Relaxed structures: CaCuBi

The outermost plane of Ca on both faces of a (110) film of CaCuBi was replaced by Mg, Sr or Ba. The film has 12 atoms in its cell. They relaxed, at the in-plane lattice that an earlier step gave it.

A (110) film of CaCuBi, about 9 Å thick, relaxed in PBEsol:
12
Lattice="6.5777 0 0 0 4.6512 0 0 0 19.9809" pbc="T T F"
Bi 6.544 2.326 6.411
Ca 3.274 2.326 6.459
Cu 5.159 0 6.626
Bi 3.221 0 8.723
Cu 1.581 2.326 8.732
Ca 6.532 0 8.935
Ca 3.243 2.326 11.046
Cu 4.87 0 11.249
Bi 6.51 2.326 11.258
Cu 1.871 2.326 13.355
Ca 6.563 0 13.522
Bi 3.255 0 13.57

A (110) film of CaCuBi, about 9 Å thick, relaxed in r2SCAN:
12
Lattice="6.5777 0 0 0 4.6512 0 0 0 19.9809" pbc="T T F"
Bi 6.558 2.326 6.32
Ca 3.283 2.326 6.413
Cu 5.213 0 6.534
Bi 3.196 0 8.7
Cu 1.571 2.326 8.687
Ca 6.489 0 8.919
Ca 3.2 2.326 11.062
Cu 4.86 0 11.294
Bi 6.485 2.326 11.281
Cu 1.925 2.326 13.447
Ca 6.572 0 13.567
Bi 3.27 0 13.661

A (110) film of CaCuBi, about 9 Å thick, with Mg for the outermost Ca, relaxed in PBEsol:
12
Lattice="6.5777 0 0 0 4.6512 0 0 0 20.1609" pbc="T T F"
Bi 6.536 2.326 6.385
Cu 5.107 0 6.611
Mg 3.728 2.326 7.114
Cu 1.506 2.326 8.659
Bi 3.067 0 8.886
Ca 6.367 0 8.972
Ca 3.078 2.326 11.189
Bi 6.356 2.326 11.274
Cu 4.795 0 11.502
Mg 0.439 0 13.047
Cu 1.818 2.326 13.55
Bi 3.247 0 13.776

A (110) film of CaCuBi, about 9 Å thick, with Mg for the outermost Ca, relaxed in r2SCAN:
12
Lattice="6.5777 0 0 0 4.6512 0 0 0 20.1609" pbc="T T F"
Bi 6.53 2.326 6.285
Cu 5.158 0 6.504
Mg 3.77 2.326 7.105
Cu 1.505 2.326 8.554
Bi 3.029 0 8.853
Ca 6.318 0 8.958
Ca 3.029 2.326 11.203
Bi 6.318 2.326 11.308
Cu 4.794 0 11.607
Mg 0.481 0 13.056
Cu 1.87 2.326 13.657
Bi 3.241 0 13.876

A (110) film of CaCuBi, about 9 Å thick, with Sr for the outermost Ca, relaxed in PBEsol:
12
Lattice="6.5777 0 0 0 4.6512 0 0 0 20.1609" pbc="T T F"
Sr 3.21 2.326 6.314
Bi 6.516 2.326 6.522
Cu 5.176 0 6.736
Bi 3.237 0 8.805
Cu 1.613 2.326 8.816
Ca 6.559 0 9.044
Ca 3.27 2.326 11.117
Cu 4.901 0 11.345
Bi 6.526 2.326 11.356
Cu 1.887 2.326 13.425
Bi 3.228 0 13.639
Sr 6.499 0 13.847

A (110) film of CaCuBi, about 9 Å thick, with Sr for the outermost Ca, relaxed in r2SCAN:
12
Lattice="6.5777 0 0 0 4.6512 0 0 0 20.1609" pbc="T T F"
Sr 3.221 2.326 6.26
Bi 6.53 2.326 6.418
Cu 5.236 0 6.642
Bi 3.208 0 8.777
Cu 1.604 2.326 8.767
Ca 6.512 0 9.031
Ca 3.223 2.326 11.129
Cu 4.893 0 11.394
Bi 6.497 2.326 11.384
Cu 1.947 2.326 13.519
Bi 3.241 0 13.743
Sr 6.51 0 13.901

A (110) film of CaCuBi, about 9 Å thick, with Ba for the outermost Ca, relaxed in PBEsol:
12
Lattice="6.5777 0 0 0 4.6512 0 0 0 20.1609" pbc="T T F"
Ba 3.175 2.326 6.033
Bi 6.474 2.326 6.615
Cu 5.144 0 6.795
Cu 1.676 2.326 8.747
Bi 3.249 0 8.776
Ca 0.015 0 9.084
Ca 3.304 2.326 11.077
Cu 4.965 0 11.414
Bi 6.538 2.326 11.385
Cu 1.855 2.326 13.366
Bi 3.185 0 13.546
Ba 6.464 0 14.128

A (110) film of CaCuBi, about 9 Å thick, with Ba for the outermost Ca, relaxed in r2SCAN:
12
Lattice="6.5777 0 0 0 4.6512 0 0 0 20.1609" pbc="T T F"
Ba 3.18 2.326 5.884
Bi 6.477 2.326 6.527
Cu 5.165 0 6.744
Cu 1.703 2.326 8.631
Bi 3.225 0 8.707
Ca 6.561 0 9.1
Ca 3.272 2.326 11.061
Cu 4.992 0 11.53
Bi 6.514 2.326 11.453
Cu 1.876 2.326 13.417
Bi 3.188 0 13.634
Ba 6.469 0 14.277
